Tetragonal CsMg2GaSe4 from first principles

CsMg2GaSe4 was modelled from CsHg2GaSe4 (I222) by replacing Hg by Mg.

Structure relaxed by r2SCAN in our DFT code. Relaxed separately: the hybrid HSE06 (our DFT code), PBEsol (our DFT code) and the machine-learned potential PET-OMAD-S.

Computing times, on virtual CPUs of a shared AMD EPYC server
Method | k-points | One run
r2SCAN (our DFT code) | 5×5×5 | 56 s on 1 CPU
PBEsol (our DFT code) | 5×5×5 | 50 s on 1 CPU
r2SCAN+D3(BJ)-ATM (our DFT code) | 5×5×5 | 32 s on 1 CPU
TM (VASP) | 5×5×5 | not given
DD-r2SCANH (VASP) | 3×3×3 | not given
HSE06 (our DFT code) | 3×3×3 | 1.8 min on 1 CPU
PET-OMAD-S | n/a | under 1 s on 1 CPU
One run is the wall time to compute the 8-atom cell from scratch, at fixed geometry with those k-points, plus any analysis of its bands, orbitals and charges, which differs between methods. One run of DD-r2SCANH (VASP) leaves out the run for its permittivity. Semilocal runs correct the energies, forces and stresses of HSE06 (our DFT code) for a coarse k-mesh, and a single run's time leaves them out.

The cell's proportions changed by 24% as it relaxed. The HSE06 k-mesh is coarse, which can put its gap about 0.05 eV off.

data_CsMg2GaSe4
_symmetry_space_group_name_H-M 'I-42m'
_symmetry_Int_Tables_number 121
_cell_length_a 6.936
_cell_length_b 6.936
_cell_length_c 9.557
_cell_angle_alpha 90
_cell_angle_beta 90
_cell_angle_gamma 90
loop_
_atom_site_label
_atom_site_fract_x
_atom_site_fract_y
_atom_site_fract_z
Ga1 0 0 0.5
Se1 0.194 0.194 0.3456
Cs1 0 0 0
Mg1 0 0.5 0.25

Cs has 4 Se at 3.34 Å; Mg has 4 Se at 2.67 Å; Ga has 4 Se at 2.41 Å.

Property | Method and value
Band gap (eV) | r2SCAN gives 1.86, HSE06 gives 2.21, PBEsol gives 1.22
Formation energy (eV/atom) | r2SCAN gives −1.155, HSE06 gives −1.106, PBEsol gives −0.962, PET-OMAD-S gives −0.963
Volume per atom (Å³) | r2SCAN gives 28.74, HSE06 gives 28.93, PBEsol gives 27.98, PET-OMAD-S gives 28.01
Mean static permittivity | r2SCAN gives 8.5
Bulk modulus (GPa) | HSE06 gives 36, PBEsol gives 36, PET-OMAD-S gives 36
Harmonic-mean electron mass (m_e) | r2SCAN gives 0.208, HSE06 gives 0.202, PBEsol gives 0.164

In r2SCAN the gap is direct; the valence edge is mainly Se p; the conduction edge is mainly Mg s and Se s. The hybrid DD-r2SCANH in the program VASP disagrees on the band gap, giving 2.92 eV.

At 0 K, r2SCAN finds no imaginary vibration at the zone centre.